Relaxed structures: BaSrSc4O8

In BaSrSc4O8, every Ba atom was replaced by Ca, Cd or Pb. Each began in the structure of BaSrSc4O8, and the atoms and the lattice relaxed within its symmetry.

BaSrSc4O8 (P-31m), relaxed in LDA (Quantum ESPRESSO):
{"group": "P-31m", "cell": {"a": 5.683, "c": 7.905}, "sites": [["Ba", "1a", 0, 0, 0], ["O", "2c", "1/3", "2/3", 0], ["O", "6k", 0, 0.326, 0.2964], ["Sc", "4h", "1/3", "2/3", 0.2413], ["Sr", "1b", 0, 0, 0.5]]}

BaSrSc4O8 (P-31m), relaxed in LAK (VASP):
{"group": "P-31m", "cell": {"a": 5.835, "c": 8.12}, "sites": [["Ba", "1a", 0, 0, 0], ["O", "2c", "1/3", "2/3", 0], ["O", "6k", 0, 0.3294, 0.2967], ["Sc", "4h", "1/3", "2/3", 0.2403], ["Sr", "1b", 0, 0, 0.5]]}

BaSrSc4O8 (P-31m), relaxed in SCAN+rVV10 (VASP):
{"group": "P-31m", "cell": {"a": 5.778, "c": 7.992}, "sites": [["Ba", "1a", 0, 0, 0], ["O", "2c", "1/3", "2/3", 0], ["O", "6k", 0, 0.3287, 0.2979], ["Sc", "4h", "1/3", "2/3", 0.2424], ["Sr", "1b", 0, 0, 0.5]]}

CaSrSc4O8 (P-31m), unstable to distortion according to a learned potential, relaxed in PBEsol (VASP):
{"group": "P-31m", "cell": {"a": 5.712, "c": 7.967}, "sites": [["Ca", "1a", 0, 0, 0], ["O", "2c", "1/3", "2/3", 0], ["O", "6k", 0, 0.3209, 0.2909], ["Sc", "4h", "1/3", "2/3", 0.2388], ["Sr", "1b", 0, 0, 0.5]]}

CaSrSc4O8 (P-31m), unstable to distortion according to a learned potential, relaxed in r2SCAN (VASP):
{"group": "P-31m", "cell": {"a": 5.749, "c": 8.008}, "sites": [["Ca", "1a", 0, 0, 0], ["O", "2c", "1/3", "2/3", 0], ["O", "6k", 0, 0.322, 0.291], ["Sc", "4h", "1/3", "2/3", 0.2387], ["Sr", "1b", 0, 0, 0.5]]}

CaSrSc4O8 (P-31m), unstable to distortion according to a learned potential, relaxed in SCAN+rVV10 (VASP):
{"group": "P-31m", "cell": {"a": 5.732, "c": 7.958}, "sites": [["Ca", "1a", 0, 0, 0], ["O", "2c", "1/3", "2/3", 0], ["O", "6k", 0, 0.3212, 0.2916], ["Sc", "4h", "1/3", "2/3", 0.2399], ["Sr", "1b", 0, 0, 0.5]]}

CdSrSc4O8 (P-31m), unstable to distortion according to a learned potential, relaxed in PBEsol (VASP):
{"group": "P-31m", "cell": {"a": 5.719, "c": 7.979}, "sites": [["Cd", "1a", 0, 0, 0], ["O", "2c", "1/3", "2/3", 0], ["O", "6k", 0, 0.3249, 0.2955], ["Sc", "4h", "1/3", "2/3", 0.2379], ["Sr", "1b", 0, 0, 0.5]]}

CdSrSc4O8 (P-31m), unstable to distortion according to a learned potential, relaxed in r2SCAN (VASP):
{"group": "P-31m", "cell": {"a": 5.753, "c": 8.006}, "sites": [["Cd", "1a", 0, 0, 0], ["O", "2c", "1/3", "2/3", 0], ["O", "6k", 0, 0.3243, 0.2939], ["Sc", "4h", "1/3", "2/3", 0.2378], ["Sr", "1b", 0, 0, 0.5]]}

CdSrSc4O8 (P-31m), unstable to distortion according to a learned potential, relaxed in SCAN+rVV10 (VASP):
{"group": "P-31m", "cell": {"a": 5.739, "c": 7.941}, "sites": [["Cd", "1a", 0, 0, 0], ["O", "2c", "1/3", "2/3", 0], ["O", "6k", 0, 0.3237, 0.2948], ["Sc", "4h", "1/3", "2/3", 0.2394], ["Sr", "1b", 0, 0, 0.5]]}

PbSrSc4O8 (P-31m), unstable to distortion according to a learned potential, relaxed in PBEsol (VASP):
{"group": "P-31m", "cell": {"a": 5.72, "c": 8.034}, "sites": [["O", "2c", "1/3", "2/3", 0], ["O", "6k", 0, 0.3266, 0.2964], ["Pb", "1a", 0, 0, 0], ["Sc", "4h", "1/3", "2/3", 0.2385], ["Sr", "1b", 0, 0, 0.5]]}

PbSrSc4O8 (P-31m), unstable to distortion according to a learned potential, relaxed in r2SCAN (VASP):
{"group": "P-31m", "cell": {"a": 5.762, "c": 8.067}, "sites": [["O", "2c", "1/3", "2/3", 0], ["O", "6k", 0, 0.3275, 0.2962], ["Pb", "1a", 0, 0, 0], ["Sc", "4h", "1/3", "2/3", 0.2386], ["Sr", "1b", 0, 0, 0.5]]}

PbSrSc4O8 (P-31m), unstable to distortion according to a learned potential, relaxed in LDA (Quantum ESPRESSO):
{"group": "P-31m", "cell": {"a": 5.653, "c": 7.914}, "sites": [["O", "2c", "1/3", "2/3", 0], ["O", "6k", 0, 0.3243, 0.2962], ["Pb", "1a", 0, 0, 0], ["Sc", "4h", "1/3", "2/3", 0.2397], ["Sr", "1b", 0, 0, 0.5]]}

PbSrSc4O8 (P-31m), unstable to distortion according to a learned potential, relaxed in LAK (VASP):
{"group": "P-31m", "cell": {"a": 5.807, "c": 8.143}, "sites": [["O", "2c", "1/3", "2/3", 0], ["O", "6k", 0, 0.3283, 0.2966], ["Pb", "1a", 0, 0, 0], ["Sc", "4h", "1/3", "2/3", 0.2384], ["Sr", "1b", 0, 0, 0.5]]}

PbSrSc4O8 (P-31m), unstable to distortion according to a learned potential, relaxed in SCAN+rVV10 (VASP):
{"group": "P-31m", "cell": {"a": 5.747, "c": 8.003}, "sites": [["O", "2c", "1/3", "2/3", 0], ["O", "6k", 0, 0.3271, 0.2976], ["Pb", "1a", 0, 0, 0], ["Sc", "4h", "1/3", "2/3", 0.2404], ["Sr", "1b", 0, 0, 0.5]]}

PbSrSc4O8 (P-31m), held on the lattice of BaSrSc4O8, relaxed in HSE06 (VASP):
{"group": "P-31m", "cell": {"a": 5.788, "c": 8.081}, "sites": [["O", "2c", "1/3", "2/3", 0], ["O", "6k", 0, 0.3303, 0.2954], ["Pb", "1a", 0, 0, 0], ["Sc", "4h", "1/3", "2/3", 0.2376], ["Sr", "1b", 0, 0, 0.5]]}

PbSrSc4O8 (P-31m), held on the lattice of BaSrSc4O8, relaxed in PBEsol (VASP):
{"group": "P-31m", "cell": {"a": 5.749, "c": 8.02}, "sites": [["O", "2c", "1/3", "2/3", 0], ["O", "6k", 0, 0.3278, 0.2964], ["Pb", "1a", 0, 0, 0], ["Sc", "4h", "1/3", "2/3", 0.2389], ["Sr", "1b", 0, 0, 0.5]]}

PbSrSc4O8 (P-31m), held on the lattice of BaSrSc4O8, relaxed in r2SCAN (VASP):
{"group": "P-31m", "cell": {"a": 5.791, "c": 8.067}, "sites": [["O", "2c", "1/3", "2/3", 0], ["O", "6k", 0, 0.3288, 0.2961], ["Pb", "1a", 0, 0, 0], ["Sc", "4h", "1/3", "2/3", 0.2387], ["Sr", "1b", 0, 0, 0.5]]}

PbSrSc4O8 (P-31m), held on the lattice of BaSrSc4O8, relaxed in SCAN+rVV10 (VASP):
{"group": "P-31m", "cell": {"a": 5.778, "c": 7.99}, "sites": [["O", "2c", "1/3", "2/3", 0], ["O", "6k", 0, 0.3285, 0.2978], ["Pb", "1a", 0, 0, 0], ["Sc", "4h", "1/3", "2/3", 0.2409], ["Sr", "1b", 0, 0, 0.5]]}
